Relaxed structures: CoPdP

In CoPdP, one Co atom in 8 was replaced by Mn, Ni or Rh. All runs used one cell of 24 atoms, in which the atoms and the lattice relaxed.

CoPdP (P4/nmm), relaxed in PBEsol:
{"group": "P4/nmm", "origin": 2, "cell": {"a": 3.553, "c": 5.78}, "sites": [["Co", "2a", 0.25, 0.75, 0], ["P", "2c", 0.25, 0.25, 0.7772], ["Pd", "2c", 0.25, 0.25, 0.3777]]}

CoPdP (P4/nmm), relaxed in HSE06:
{"group": "P4/nmm", "origin": 2, "cell": {"a": 3.557, "c": 5.764}, "sites": [["Co", "2a", 0.25, 0.75, 0], ["P", "2c", 0.25, 0.25, 0.7818], ["Pd", "2c", 0.25, 0.25, 0.3811]]}

Mn substituting for Co in CoPdP (P4/nmm), 1 in 8, relaxed in r2SCAN:
{"group": "I-4m2", "cell": {"a": 7.197, "c": 11.578}, "sites": [["Co", "2b", 0, 0, 0.5], ["Co", "4f", 0, 0.5, 0.5007], ["Co", "8g", 0.2468, 0.2468, 0.5], ["Mn", "2a", 0, 0, 0], ["P", "8i", 0, 0.248, 0.108], ["P", "8i", 0, 0.2488, 0.6092], ["Pd", "8i", 0, 0.2509, 0.3079], ["Pd", "8i", 0, 0.2512, 0.8083]]}

Mn substituting for Co in CoPdP (P4/nmm), 1 in 8, relaxed in PBEsol:
{"group": "I-4m2", "cell": {"a": 7.132, "c": 11.54}, "sites": [["Co", "2b", 0, 0, 0.5], ["Co", "4f", 0, 0.5, 0.5009], ["Co", "8g", 0.2468, 0.2468, 0.5], ["Mn", "2a", 0, 0, 0], ["P", "8i", 0, 0.2483, 0.1096], ["P", "8i", 0, 0.2486, 0.6111], ["Pd", "8i", 0, 0.2512, 0.3096], ["Pd", "8i", 0, 0.2513, 0.8102]]}

Mn substituting for Co in CoPdP (P4/nmm), 1 in 8, relaxed in r2SCAN+rVV10:
{"group": "I-4m2", "cell": {"a": 7.168, "c": 11.556}, "sites": [["Co", "2b", 0, 0, 0.5], ["Co", "4f", 0, 0.5, 0.5008], ["Co", "8g", 0.2468, 0.2468, 0.5], ["Mn", "2a", 0, 0, 0], ["P", "8i", 0, 0.2481, 0.1084], ["P", "8i", 0, 0.2487, 0.6097], ["Pd", "8i", 0, 0.2511, 0.3084], ["Pd", "8i", 0, 0.2512, 0.8088]]}

Mn substituting for Co in CoPdP (P4/nmm), 1 in 8, relaxed in HSE06:
{"group": "I-4m2", "cell": {"a": 7.15, "c": 11.489}, "sites": [["Co", "2b", 0, 0, 0.5], ["Co", "4f", 0, 0.5, 0.5003], ["Co", "8g", 0.2468, 0.2468, 0.5], ["Mn", "2a", 0, 0, 0], ["P", "8i", 0, 0.2467, 0.1075], ["P", "8i", 0, 0.2487, 0.6083], ["Pd", "8i", 0, 0.2511, 0.8081], ["Pd", "8i", 0, 0.2511, 0.3079]]}

Ni substituting for Co in CoPdP (P4/nmm), 1 in 8, relaxed in r2SCAN:
{"group": "I-4m2", "cell": {"a": 7.184, "c": 11.589}, "sites": [["Co", "2b", 0, 0, 0.5], ["Co", "4f", 0, 0.5, 0.5013], ["Co", "8g", 0.2486, 0.2486, 0], ["Ni", "2a", 0, 0, 0], ["P", "8i", 0, 0.2497, 0.6097], ["P", "8i", 0, 0.2553, 0.1109], ["Pd", "8i", 0, 0.2483, 0.81], ["Pd", "8i", 0, 0.2498, 0.3109]]}

Ni substituting for Co in CoPdP (P4/nmm), 1 in 8, relaxed in PBEsol:
{"group": "I-4m2", "cell": {"a": 7.119, "c": 11.558}, "sites": [["Co", "2b", 0, 0, 0.5], ["Co", "4f", 0, 0.5, 0.5012], ["Co", "8g", 0.2485, 0.2485, 0], ["Ni", "2a", 0, 0, 0], ["P", "8i", 0, 0.2498, 0.6114], ["P", "8i", 0, 0.2552, 0.1128], ["Pd", "8i", 0, 0.2484, 0.8116], ["Pd", "8i", 0, 0.2495, 0.3123]]}

Ni substituting for Co in CoPdP (P4/nmm), 1 in 8, relaxed in r2SCAN+rVV10:
{"group": "I-4m2", "cell": {"a": 7.155, "c": 11.567}, "sites": [["Co", "2b", 0, 0, 0.5], ["Co", "4f", 0, 0.5, 0.5013], ["Co", "8g", 0.2486, 0.2486, 0], ["Ni", "2a", 0, 0, 0], ["P", "8i", 0, 0.2497, 0.6101], ["P", "8i", 0, 0.2552, 0.1114], ["Pd", "8i", 0, 0.2484, 0.8105], ["Pd", "8i", 0, 0.2496, 0.3113]]}

Ni substituting for Co in CoPdP (P4/nmm), 1 in 8, relaxed in HSE06:
{"group": "I-4m2", "cell": {"a": 7.139, "c": 11.503}, "sites": [["Co", "2b", 0, 0, 0.5], ["Co", "4f", 0, 0.5, 0.5018], ["Co", "8g", 0.2488, 0.2488, 0], ["Ni", "2a", 0, 0, 0], ["P", "8i", 0, 0.2493, 0.609], ["P", "8i", 0, 0.2561, 0.1101], ["Pd", "8i", 0, 0.2482, 0.8097], ["Pd", "8i", 0, 0.2497, 0.3108]]}

Rh substituting for Co in CoPdP (P4/nmm), 1 in 8, relaxed in r2SCAN:
{"group": "I-4m2", "cell": {"a": 7.232, "c": 11.634}, "sites": [["Co", "2b", 0, 0, 0.5], ["Co", "4f", 0, 0.5, 0.5031], ["Co", "8g", 0.2463, 0.2463, 0.5], ["P", "8i", 0, 0.248, 0.61], ["P", "8i", 0, 0.2618, 0.1108], ["Pd", "8i", 0, 0.249, 0.3095], ["Pd", "8i", 0, 0.254, 0.8079], ["Rh", "2a", 0, 0, 0]]}

Rh substituting for Co in CoPdP (P4/nmm), 1 in 8, relaxed in PBEsol:
{"group": "I-4m2", "cell": {"a": 7.166, "c": 11.6}, "sites": [["Co", "2b", 0, 0, 0.5], ["Co", "4f", 0, 0.5, 0.503], ["Co", "8g", 0.2463, 0.2463, 0.5], ["P", "8i", 0, 0.2481, 0.6118], ["P", "8i", 0, 0.2615, 0.1126], ["Pd", "8i", 0, 0.2489, 0.3111], ["Pd", "8i", 0, 0.2539, 0.8097], ["Rh", "2a", 0, 0, 0]]}

Rh substituting for Co in CoPdP (P4/nmm), 1 in 8, relaxed in r2SCAN+rVV10:
{"group": "I-4m2", "cell": {"a": 7.202, "c": 11.613}, "sites": [["Co", "2b", 0, 0, 0.5], ["Co", "4f", 0, 0.5, 0.5031], ["Co", "8g", 0.2463, 0.2463, 0.5], ["P", "8i", 0, 0.2481, 0.6104], ["P", "8i", 0, 0.2618, 0.1113], ["Pd", "8i", 0, 0.2491, 0.3099], ["Pd", "8i", 0, 0.2537, 0.8084], ["Rh", "2a", 0, 0, 0]]}

Rh substituting for Co in CoPdP (P4/nmm), 1 in 8, relaxed in HSE06:
{"group": "I-4m2", "cell": {"a": 7.178, "c": 11.569}, "sites": [["Co", "2b", 0, 0, 0.5], ["Co", "4f", 0, 0.5, 0.5035], ["Co", "8g", 0.2462, 0.2462, 0.5], ["P", "8i", 0, 0.2477, 0.6094], ["P", "8i", 0, 0.262, 0.1104], ["Pd", "8i", 0, 0.2498, 0.3094], ["Pd", "8i", 0, 0.2534, 0.8076], ["Rh", "2a", 0, 0, 0]]}
